Relaxed structures: Sr2HgAsSb

Films of Sr2HgAsSb with (100) faces were cut to different thicknesses. Each has the bulk's composition, and bare surfaces. Indices refer to the conventional cell of the ordered crystal (Cmc21). The in-plane lattice was held at the bulk's, and all atoms relaxed.

Sr2HgAsSb (Cmc21), relaxed in PBEsol:
{"group": "Cmc2_1", "cell": {"a": 4.576, "b": 16.697, "c": 7.875}, "sites": [["As", "4a", 0, 0.1725, 0.2562], ["Hg", "4a", 0, 0.4074, 0.6685], ["Sb", "4a", 0, 0.424, 0.2917], ["Sr", "4a", 0, 0.0329, 0.502], ["Sr", "4a", 0, 0.2179, 0.879]]}

Sr2HgAsSb (Cmc21), relaxed in r2SCAN+D3(BJ):
{"group": "Cmc2_1", "cell": {"a": 4.598, "b": 16.842, "c": 7.906}, "sites": [["As", "4a", 0, 0.1727, 0.2573], ["Hg", "4a", 0, 0.4071, 0.6687], ["Sb", "4a", 0, 0.4246, 0.2914], ["Sr", "4a", 0, 0.033, 0.5017], ["Sr", "4a", 0, 0.2172, 0.8784]]}

The (100) surface of Sr2HgAsSb (Cmc21), 4.6 Å film, relaxed in HSE06:
20
Lattice="7.9978 0 0 0 16.9966 0 0 0 15.2881" pbc="T T F"
Sr 3.888 8.272 6.062
Sr 7.887 8.724 6.062
As 1.895 6.057 6.24
As 5.894 10.94 6.24
Hg 5.058 1.141 6.817
Hg 1.059 15.855 6.817
Sb 2.111 1.55 6.957
Sb 6.109 15.447 6.957
Sr 7.822 4.101 7.255
Sr 3.823 12.895 7.255
Sr 3.823 4.397 8.033
Sr 7.822 12.6 8.033
Sb 6.109 6.949 8.331
Sb 2.111 10.048 8.331
Hg 1.059 7.357 8.471
Hg 5.058 9.64 8.471
As 5.894 2.441 9.048
As 1.895 14.555 9.048
Sr 7.887 0.226 9.226
Sr 3.888 16.771 9.226

The (100) surface of Sr2HgAsSb (Cmc21), 4.6 Å film, relaxed in PBEsol:
20
Lattice="7.8749 0 0 0 16.6968 0 0 0 15.2881" pbc="T T F"
Sr 3.857 8.125 6.046
Sr 7.794 8.572 6.046
As 1.89 5.918 6.202
As 5.827 10.778 6.202
Hg 4.982 1.165 6.853
Hg 1.045 15.532 6.853
Sb 2.067 1.526 6.957
Sb 6.004 15.171 6.957
Sr 7.659 4.031 7.198
Sr 3.721 12.666 7.198
Sr 3.721 4.318 8.09
Sr 7.659 12.379 8.09
Sb 6.004 6.822 8.331
Sb 2.067 9.875 8.331
Hg 1.045 7.183 8.435
Hg 4.982 9.513 8.435
As 5.827 2.43 9.086
As 1.89 14.267 9.086
Sr 7.794 0.224 9.242
Sr 3.857 16.473 9.242

The (100) surface of Sr2HgAsSb (Cmc21), 4.6 Å film, relaxed in r2SCAN:
20
Lattice="7.986 0 0 0 16.9823 0 0 0 15.2881" pbc="T T F"
Sr 3.893 8.263 6.061
Sr 7.886 8.719 6.061
As 1.907 6.037 6.212
As 5.9 10.945 6.212
Hg 5.054 1.165 6.839
Hg 1.061 15.817 6.839
Sb 2.096 1.554 6.954
Sb 6.089 15.429 6.954
Sr 7.793 4.102 7.227
Sr 3.8 12.881 7.227
Sr 3.8 4.39 8.061
Sr 7.793 12.593 8.061
Sb 6.089 6.937 8.334
Sb 2.096 10.045 8.334
Hg 1.061 7.326 8.449
Hg 5.054 9.656 8.449
As 5.9 2.454 9.076
As 1.907 14.528 9.076
Sr 7.886 0.228 9.227
Sr 3.893 16.754 9.227

The (100) surface of Sr2HgAsSb (Cmc21), 4.6 Å film, relaxed in r2SCAN+D3(BJ):
20
Lattice="7.9061 0 0 0 16.841 0 0 0 15.2881" pbc="T T F"
Sr 3.872 8.199 6.056
Sr 7.825 8.642 6.056
As 1.892 5.977 6.186
As 5.845 10.864 6.186
Hg 5.013 1.177 6.837
Hg 1.06 15.664 6.837
Sb 2.073 1.539 6.925
Sb 6.026 15.302 6.925
Sr 7.685 4.061 7.186
Sr 3.732 12.78 7.186
Sr 3.732 4.36 8.102
Sr 7.685 12.481 8.102
Sb 6.026 6.881 8.363
Sb 2.073 9.96 8.363
Hg 1.06 7.243 8.451
Hg 5.013 9.598 8.451
As 5.845 2.443 9.102
As 1.892 14.398 9.102
Sr 7.825 0.222 9.232
Sr 3.872 16.619 9.232

The (100) surface of Sr2HgAsSb (Cmc21), 6.9 Å film, relaxed in HSE06:
30
Lattice="7.9978 0 0 0 16.9966 0 0 0 17.5761" pbc="T T F"
Hg 3.907 0.023 5.599
Hg 7.906 16.974 5.599
Sb 1.909 1.823 5.796
Sb 5.908 15.174 5.796
As 2.01 6.161 6.283
As 6.009 10.836 6.283
Sr 7.693 4.187 6.739
Sr 4.134 8.289 6.739
Sr 0.135 8.708 6.739
Sr 3.695 12.809 6.739
Sr 0.851 0.426 8.788
As 6.35 2.312 8.788
Sr 3.912 4.154 8.788
Hg 1.653 6.512 8.788
Sb 6.25 6.688 8.788
Sb 2.251 10.309 8.788
Hg 5.652 10.485 8.788
Sr 7.911 12.843 8.788
As 2.351 14.685 8.788
Sr 4.849 16.571 8.788
Sr 7.693 4.187 10.837
Sr 4.134 8.289 10.837
Sr 0.135 8.708 10.837
Sr 3.695 12.809 10.837
As 2.01 6.161 11.293
As 6.009 10.836 11.293
Sb 1.909 1.823 11.781
Sb 5.908 15.174 11.781
Hg 3.907 0.023 11.977
Hg 7.906 16.974 11.977

The (100) surface of Sr2HgAsSb (Cmc21), 6.9 Å film, relaxed in PBEsol:
30
Lattice="7.8749 0 0 0 16.6968 0 0 0 17.5761" pbc="T T F"
Hg 7.844 0.022 5.718
Hg 3.907 16.675 5.718
Sb 1.99 1.869 5.875
Sb 5.927 14.828 5.875
As 1.953 6.026 6.292
As 5.89 10.671 6.292
Sr 7.519 4.108 6.75
Sr 3.582 12.589 6.75
Sr 4.055 8.126 6.763
Sr 0.118 8.571 6.763
Sr 0.88 0.448 8.788
As 6.245 2.258 8.788
Sr 3.734 3.993 8.788
Hg 1.581 6.403 8.788
Sb 6.137 6.546 8.788
Sb 2.199 10.151 8.788
Hg 5.519 10.294 8.788
Sr 7.672 12.704 8.788
As 2.308 14.439 8.788
Sr 4.818 16.249 8.788
Sr 7.519 4.108 10.826
Sr 4.055 8.126 10.814
Sr 0.118 8.571 10.814
Sr 3.582 12.589 10.826
As 1.953 6.026 11.284
As 5.89 10.671 11.284
Sb 1.99 1.869 11.702
Sb 5.927 14.828 11.702
Hg 7.844 0.022 11.858
Hg 3.907 16.675 11.858

The (100) surface of Sr2HgAsSb (Cmc21), 6.9 Å film, relaxed in r2SCAN:
30
Lattice="7.986 0 0 0 16.9823 0 0 0 17.5761" pbc="T T F"
Hg 3.966 0.014 5.647
Hg 7.959 16.968 5.647
Sb 1.981 1.841 5.85
Sb 5.974 15.142 5.85
As 1.982 6.156 6.279
As 5.975 10.826 6.279
Sr 7.658 4.181 6.734
Sr 3.665 12.801 6.734
Sr 4.102 8.287 6.759
Sr 0.109 8.695 6.759
Sr 0.825 0.401 8.788
As 6.337 2.308 8.788
Sr 3.854 4.103 8.788
Hg 1.639 6.486 8.788
Sb 6.203 6.658 8.788
Sb 2.21 10.325 8.788
Hg 5.632 10.496 8.788
Sr 7.847 12.88 8.788
As 2.344 14.675 8.788
Sr 4.818 16.582 8.788
Sr 7.658 4.181 10.842
Sr 4.102 8.287 10.818
Sr 0.109 8.695 10.818
Sr 3.665 12.801 10.842
As 1.982 6.156 11.297
As 5.975 10.826 11.297
Sb 1.981 1.841 11.726
Sb 5.974 15.142 11.726
Hg 3.966 0.014 11.929
Hg 7.959 16.968 11.929

The (100) surface of Sr2HgAsSb (Cmc21), 6.9 Å film, relaxed in r2SCAN+D3(BJ):
30
Lattice="7.9061 0 0 0 16.841 0 0 0 17.5761" pbc="T T F"
Hg 3.982 0.013 5.666
Hg 0.029 16.828 5.666
Sb 2.021 1.863 5.878
Sb 5.974 14.978 5.878
As 1.949 6.086 6.278
As 5.902 10.755 6.278
Sr 7.535 4.144 6.723
Sr 3.582 12.697 6.723
Sr 4.052 8.21 6.752
Sr 0.099 8.631 6.752
Sr 0.833 0.417 8.788
As 6.265 2.281 8.788
Sr 3.757 4.027 8.788
Hg 1.593 6.432 8.788
Sb 6.126 6.597 8.788
Sb 2.173 10.244 8.788
Hg 5.546 10.409 8.788
Sr 7.71 12.814 8.788
As 2.312 14.56 8.788
Sr 4.786 16.424 8.788
Sr 4.052 8.21 10.824
Sr 0.099 8.631 10.824
Sr 7.535 4.144 10.853
Sr 3.582 12.697 10.853
As 1.949 6.086 11.298
As 5.902 10.755 11.298
Sb 2.021 1.863 11.698
Sb 5.974 14.978 11.698
Hg 3.982 0.013 11.91
Hg 0.029 16.828 11.91

The (100) surface of Sr2HgAsSb (Cmc21), 9.2 Å film, relaxed in HSE06:
40
Lattice="7.9978 0 0 0 16.9966 0 0 0 19.8642" pbc="T T F"
Hg 3.409 0.03 5.187
Hg 7.408 16.967 5.187
Sb 1.401 1.827 5.289
Sb 5.4 15.17 5.289
Sr 7.785 4.341 6.843
As 2.159 6.219 6.777
As 6.158 10.777 6.777
Sr 3.787 12.656 6.843
Sr 4.273 8.318 7.276
Sr 0.274 8.679 7.276
As 6.034 2.137 7.992
As 2.035 14.86 7.992
Sr 0.542 0.497 8.379
Sr 3.819 4.096 8.444
Sr 7.818 12.901 8.444
Sr 4.541 16.499 8.379
Sb 6.379 6.529 9.108
Sb 2.38 10.468 9.108
Hg 1.746 6.466 9.33
Hg 5.745 10.531 9.33
Hg 5.745 2.033 10.534
Hg 1.746 14.964 10.534
Sb 2.38 1.969 10.756
Sb 6.379 15.027 10.756
Sr 7.818 4.403 11.42
Sr 3.819 12.594 11.42
Sr 4.541 8.001 11.485
Sr 0.542 8.996 11.485
As 2.035 6.362 11.872
As 6.034 10.635 11.872
Sr 0.274 0.18 12.588
Sr 4.273 16.816 12.588
Sr 3.787 4.158 13.021
Sr 7.785 12.839 13.021
As 6.158 2.279 13.087
As 2.159 14.718 13.087
Sb 5.4 6.671 14.576
Sb 1.401 10.325 14.576
Hg 3.409 8.528 14.677
Hg 7.408 8.469 14.677

The (100) surface of Sr2HgAsSb (Cmc21), 9.2 Å film, relaxed in PBEsol:
40
Lattice="7.8749 0 0 0 16.6968 0 0 0 19.8642" pbc="T T F"
Hg 3.582 0.021 5.533
Hg 7.52 16.676 5.533
Sb 1.614 1.827 5.76
Sb 5.551 14.87 5.76
As 2.107 6.003 6.456
As 6.044 10.694 6.456
Sr 7.548 4.289 6.794
Sr 4.204 8.102 6.836
Sr 0.266 8.595 6.836
Sr 3.61 12.408 6.794
As 6.052 2.344 8.476
As 2.115 14.353 8.476
Sr 0.41 0.333 8.688
Sr 3.594 4.087 8.723
Sr 7.532 12.61 8.723
Sr 4.348 16.364 8.688
Hg 1.546 6.511 8.931
Sb 6.314 6.667 8.877
Sb 2.376 10.03 8.877
Hg 5.484 10.186 8.931
Hg 5.484 1.838 10.933
Hg 1.546 14.859 10.933
Sb 2.376 1.681 10.987
Sb 6.314 15.016 10.987
Sr 7.532 4.262 11.141
Sr 3.594 12.435 11.141
Sr 4.348 8.015 11.176
Sr 0.41 8.682 11.176
As 2.115 6.004 11.388
As 6.052 10.692 11.388
Sr 0.266 0.247 13.028
Sr 4.204 16.45 13.028
Sr 3.61 4.06 13.07
Sr 7.548 12.637 13.07
As 6.044 2.346 13.409
As 2.107 14.351 13.409
Sb 5.551 6.521 14.105
Sb 1.614 10.176 14.105
Hg 7.52 8.328 14.331
Hg 3.582 8.369 14.331

The (100) surface of Sr2HgAsSb (Cmc21), 9.2 Å film, relaxed in r2SCAN:
40
Lattice="7.986 0 0 0 16.9823 0 0 0 19.8642" pbc="T T F"
Hg 3.546 0.037 5.317
Hg 7.539 16.945 5.317
Sb 1.537 1.84 5.438
Sb 5.53 15.142 5.438
As 2.13 6.205 6.735
As 6.123 10.778 6.735
Sr 7.736 4.332 6.828
Sr 3.743 12.65 6.828
Sr 4.24 8.314 7.239
Sr 0.247 8.668 7.239
As 6.009 2.141 8.028
As 2.016 14.841 8.028
Sr 3.739 4.046 8.431
Sr 7.732 12.936 8.431
Sr 0.494 0.473 8.477
Sr 4.487 16.509 8.477
Sb 6.337 6.523 9.064
Sb 2.344 10.459 9.064
Hg 1.725 6.444 9.29
Hg 5.718 10.538 9.29
Hg 5.718 2.047 10.574
Hg 1.725 14.936 10.574
Sb 2.344 1.968 10.801
Sb 6.337 15.014 10.801
Sr 7.732 4.445 11.434
Sr 4.487 8.018 11.388
Sr 0.494 8.964 11.388
Sr 3.739 12.538 11.434
As 2.016 6.35 11.837
As 6.009 10.632 11.837
Sr 0.247 0.177 12.625
Sr 4.24 16.806 12.625
Sr 3.743 4.159 13.036
Sr 7.736 12.823 13.036
As 6.123 2.286 13.129
As 2.13 14.696 13.129
Sb 5.53 6.651 14.427
Sb 1.537 10.331 14.427
Hg 3.546 8.528 14.547
Hg 7.539 8.454 14.547

The (100) surface of Sr2HgAsSb (Cmc21), 9.2 Å film, relaxed in r2SCAN+D3(BJ):
40
Lattice="7.9061 0 0 0 16.841 0 0 0 19.8642" pbc="T T F"
Hg 3.652 0.046 5.449
Hg 7.605 16.795 5.449
Sb 1.654 1.849 5.627
Sb 5.608 14.992 5.627
As 2.094 6.117 6.63
As 6.047 10.724 6.63
Sr 7.591 4.3 6.782
Sr 3.638 12.542 6.782
Sr 4.201 8.218 7.095
Sr 0.248 8.623 7.095
As 5.954 2.169 8.15
As 2.001 14.672 8.15
Sr 3.609 3.977 8.462
Sr 7.562 12.864 8.462
Sr 0.441 0.435 8.613
Sr 4.394 16.406 8.613
Sb 6.288 6.529 8.981
Sb 2.335 10.312 8.981
Hg 1.633 6.404 9.174
Hg 5.586 10.437 9.174
Hg 5.586 2.016 10.691
Hg 1.633 14.825 10.691
Sb 2.335 1.892 10.883
Sb 6.288 14.949 10.883
Sr 4.394 7.985 11.251
Sr 0.441 8.856 11.251
Sr 7.562 4.444 11.402
Sr 3.609 12.397 11.402
As 2.001 6.251 11.715
As 5.954 10.59 11.715
Sr 0.248 0.203 12.769
Sr 4.201 16.638 12.769
Sr 3.638 4.121 13.082
Sr 7.591 12.72 13.082
As 6.047 2.303 13.234
As 2.094 14.538 13.234
Sb 5.608 6.571 14.237
Sb 1.654 10.27 14.237
Hg 7.605 8.374 14.415
Hg 3.652 8.467 14.415
